Crystal record: BeCdSn4Zn2Te8 (P-1)

BeCdSn4Zn2Te8 was modelled from CdSn2ZnTe4 (C2/m; itself made from CdSnTe2 by substitution) by replacing 50% of the Cd by Be in an ordered pattern.

Structure relaxed by PBEsol in the program VASP. Relaxed separately: the machine-learned potential PET-OMAD-S.

Computing times, on virtual CPUs of a shared AMD EPYC server
Method | k-points | One run
PBEsol (VASP) | 5×5×5 | 3.4 min on 12 CPUs
r2SCAN (VASP) | 5×5×5 | 6.5 min on 16 CPUs
PET-OMAD-S | n/a | under 1 s on 1 CPU
One run is the wall time to compute the 16-atom cell from scratch, at fixed geometry with those k-points, plus any analysis of its bands, orbitals and charges, which differs between methods.

A machine-learned potential finds that this structure, once disturbed, distorts and gains at least 68 meV per atom. The density of states is a broadened average over interpolated bands, and can be 20% or more from the value at the Fermi level itself. The k-mesh alone can make changes of about 3% in the density of states, so its trend here is hardly resolved.

Property | PBEsol | PET-OMAD-S
Formation energy (eV/atom) | −0.180 | −0.199
Volume per atom (Å³) | 26.60 | 26.46
Bulk modulus (GPa) | n/a | 51
Density of states within 0.4 eV of E_F (states/eV per atom) | 0.29 | n/a

It has no band gap in PBEsol.

At 0 K, PET-OMAD-S finds it unstable, with imaginary vibration at the zone centre (down to 82i cm⁻¹).

{"space_group": "P-1 (No. 2)", "abc_angstrom": [7.349, 8.401, 8.429], "angles": [119.8, 90.41, 106.63], "sites": [["Zn", "1c", 0, 0.5, 0], ["Zn", "1b", 0, 0, 0.5], ["Be", "1a", 0, 0, 0], ["Cd", "1g", 0, 0.5, 0.5], ["Sn", "2i", 0.506, 0.5013, 0.2497], ["Sn", "2i", 0.5104, 0.004, 0.2519], ["Te", "2i", 0.2133, 0.2327, 0.8792], ["Te", "2i", 0.2284, 0.743, 0.3618], ["Te", "2i", 0.7811, 0.243, 0.1128], ["Te", "2i", 0.2228, 0.2261, 0.3494]]}